Relaxed structures: Cu2GeS3

In Cu2GeS3, one Ge atom in 5 was replaced by Mn or Au. All runs used one cell of 30 atoms, in which the atoms and the lattice relaxed.

Mn substituting for Ge in Cu2GeS3 (Imm2), 1 in 5, spin-polarized, relaxed in r2SCAN:
30
Lattice="5.5784 -5.5513 -2.6599 -5.5784 -5.5513 2.6599 -7.437 0 -5.3178" pbc="T T T"
S -3.829 -5.551 -6.657
Cu -3.759 -7.429 -5.326
Cu -3.759 -3.673 -5.326
S -1.874 -7.405 -4.06
S -1.874 -3.698 -4.06
S -9.292 -7.403 -4.023
S -5.61 -7.428 -4.008
S -9.292 -3.7 -4.023
S -5.61 -3.675 -4.008
Ge -9.304 -5.551 -2.777
Ge -5.581 -5.551 -2.823
Ge -1.872 -5.551 -2.838
Ge 1.883 -5.551 -2.787
Cu -1.821 -9.214 -2.673
Cu -1.821 -1.888 -2.673
Cu -5.551 -9.249 -2.644
Cu -5.551 -1.854 -2.644
S -3.684 -9.245 -1.363
S 0.008 -9.227 -1.391
S -7.415 -5.551 -1.375
S -3.714 -5.551 -1.38
S -0.026 -5.551 -1.4
S -3.684 -1.858 -1.363
S 0.008 -1.875 -1.391
S -11.048 -5.551 -1.344
Cu -3.731 -7.439 0.007
Cu -0.011 -7.438 -0.043
Cu -3.731 -3.664 0.007
Cu -0.011 -3.664 -0.043
Mn -5.581 -5.551 2.594

Mn substituting for Ge in Cu2GeS3 (Imm2), 1 in 5, spin-polarized, relaxed in PBEsol:
30
Lattice="5.5707 -5.491 -2.6185 -5.5707 -5.491 2.6185 -7.4271 0 -5.2359" pbc="T T T"
S -3.743 -5.491 -6.572
Cu -3.734 -7.325 -5.24
Cu -3.734 -3.657 -5.24
S -9.281 -7.354 -3.986
S -5.591 -7.372 -3.98
S -1.859 -7.353 -3.997
S -9.281 -3.628 -3.986
S -5.591 -3.61 -3.98
S -1.859 -3.629 -3.997
Ge -5.577 -5.491 -2.786
Ge -1.865 -5.491 -2.776
Ge -9.292 -5.491 -2.749
Ge 1.885 -5.491 -2.741
Cu -5.552 -9.169 -2.616
Cu -1.825 -9.13 -2.614
Cu -1.825 -1.852 -2.614
Cu -5.552 -1.813 -2.616
S -3.697 -9.119 -1.356
S -11.101 -5.491 -1.351
S -3.697 -1.863 -1.356
S 0.002 -9.191 -1.341
S -7.416 -5.491 -1.329
S -3.723 -5.491 -1.329
S -0.008 -5.491 -1.335
S 0.002 -1.791 -1.341
Cu -0.008 -7.364 -0.05
Cu -0.008 -3.618 -0.05
Cu -3.738 -7.339 0.014
Cu -3.738 -3.643 0.014
Mn -5.572 -5.491 2.57

Au substituting for Ge in Cu2GeS3 (Imm2), 1 in 5, relaxed in r2SCAN:
30
Lattice="5.602 -5.5527 -2.6673 -5.602 -5.5527 2.6673 -7.4621 0 -5.3193" pbc="T T T"
S -3.91 -5.553 -6.575
Cu -3.794 -7.451 -5.307
Cu -3.794 -3.654 -5.307
S -1.876 -7.393 -4.088
S -1.876 -3.712 -4.088
S -9.327 -7.399 -4.015
S -5.646 -7.437 -3.989
S -9.327 -3.706 -4.015
S -5.646 -3.668 -3.989
Ge -5.603 -5.553 -2.812
Ge -1.885 -5.553 -2.841
Ge 1.909 -5.553 -2.775
Cu -1.793 -9.194 -2.701
Ge -9.349 -5.553 -2.746
Au 5.482 -5.553 -2.731
Cu -1.793 -1.912 -2.701
Cu -5.546 -9.27 -2.636
Cu -5.546 -1.835 -2.636
S 0.033 -9.159 -1.451
S 0.033 -1.947 -1.451
S -3.659 -9.257 -1.374
S -7.424 -5.553 -1.366
S -3.723 -5.553 -1.377
S -0.038 -5.553 -1.408
S -3.659 -1.849 -1.374
S -11.061 -5.553 -1.313
Cu -3.734 -7.462 -0.008
Cu -0.023 -7.431 -0.049
Cu -0.023 -3.674 -0.049
Cu -3.734 -3.644 -0.008

Au substituting for Ge in Cu2GeS3 (Imm2), 1 in 5, relaxed in PBEsol:
30
Lattice="5.5715 -5.5201 -2.6381 -5.5715 -5.5201 2.6381 -7.4233 0 -5.265" pbc="T T T"
S -3.84 -5.52 -6.511
Cu -3.772 -7.396 -5.257
Cu -3.772 -3.644 -5.257
S -1.87 -7.372 -4.057
S -1.87 -3.668 -4.057
S -9.286 -7.38 -3.991
S -5.615 -7.417 -3.97
S -9.286 -3.66 -3.991
S -5.615 -3.624 -3.97
Ge -5.572 -5.52 -2.783
Ge -1.874 -5.52 -2.801
Cu -1.795 -9.148 -2.679
Ge -9.304 -5.52 -2.719
Ge 1.906 -5.52 -2.745
Cu -1.795 -1.892 -2.679
Cu -5.524 -9.209 -2.605
Cu -5.524 -1.831 -2.605
S -3.644 -9.18 -1.379
S 0.021 -9.093 -1.433
S -0.026 -5.52 -1.359
S -3.644 -1.86 -1.379
S 0.021 -1.947 -1.433
S -11.034 -5.52 -1.276
S -7.393 -5.52 -1.322
S -3.71 -5.52 -1.323
Cu -3.719 -7.407 -0.015
Cu -0.024 -7.371 -0.039
Cu -0.024 -3.669 -0.039
Cu -3.719 -3.633 -0.015
Au -5.625 -5.52 2.571
